Crystal record: Ca2PtRhSi2 (P-4m2)

Ca2PtRhSi2 was derived from CaRhSi (P4/nmm) by making a 1 + 1 superlattice of Rh and Pt (100) planes (on the ordered crystal's own axes).

We optimised the atoms and lattice with plane-wave r2SCAN in VASP, keeping the symmetry. We then ran the hybrid HSE06 (VASP) on the result. For comparison we relaxed it with PBEsol (VASP) and the machine-learned potential PET-OMat-S.

Computing times, on virtual CPUs of a shared Intel Xeon server
Method | k-points | One run
r2SCAN (VASP) | 9×9×6 | not given
r2SCAN (GPAW) | 9×9×6 | 2.2 min on 4 CPUs
PBEsol (VASP) | 9×9×6 | not given
LAK (VASP) | 9×9×6 | not given
HSE06 (VASP) | 8×8×6 | not given
HSE12 (VASP) | 8×8×6 | not given
PET-OMat-S | n/a | under 1 s on 1 CPU
PBEsol+DMFT (w2dynamics) | 10×10×6 | not given
One run is the wall time to compute the 6-atom cell from scratch, at fixed geometry with those k-points, plus any analysis of its bands, orbitals and charges, which differs between methods. HSE06 (VASP) takes its exact exchange from every second k-point along each axis. HSE12 (VASP) takes its exact exchange from every second k-point along each axis. DMFT's k-points and times are for primitive cells, which can have fewer atoms, and one run covers its bands and all the iterations of its loop.

HSE06 tends to make a metal's bands too wide and its moments too large, so a GGA is often nearer to measurement. The density of states is a broadened average over interpolated bands, and can be 20% or more from the value at the Fermi level itself.

Property | r2SCAN | HSE06 | PBEsol | PET-OMat-S
Formation energy (eV/atom) | −0.867 | n/a | −0.853 | −0.815
Volume per atom (Å³) | 19.81 | n/a | 19.30 | 20.10
Bulk modulus (GPa) | n/a | n/a | n/a | 63
Density of states within 0.4 eV of E_F (states/eV per atom) | 0.52 | 0.35 | 0.53 | n/a

It has no band gap in r2SCAN. It has none in HSE06 or HSE12 either. Dynamical mean-field theory (PBEsol+DMFT in w2dynamics; U = 4.5 eV and J = 0.67 eV on Rh d) describes the paramagnet at 600 K. Such results depend on U and J. The paramagnet is a Fermi liquid. It has a mass enhancement of 1.0 and no large unscreened d moment.

At 0 K, PET-OMat-S finds no imaginary vibration in a supercell of 24 atoms.

data_Ca2PtRhSi2
_symmetry_space_group_name_H-M 'P-4m2'
_symmetry_Int_Tables_number 115
_cell_length_a 4.048
_cell_length_b 4.048
_cell_length_c 7.255
_cell_angle_alpha 90
_cell_angle_beta 90
_cell_angle_gamma 90
loop_
_atom_site_label
_atom_site_fract_x
_atom_site_fract_y
_atom_site_fract_z
Si1 0.5 0 0.1922
Ca1 0 0.5 0.3326
Pt1 0 0 0
Rh1 0.5 0.5 0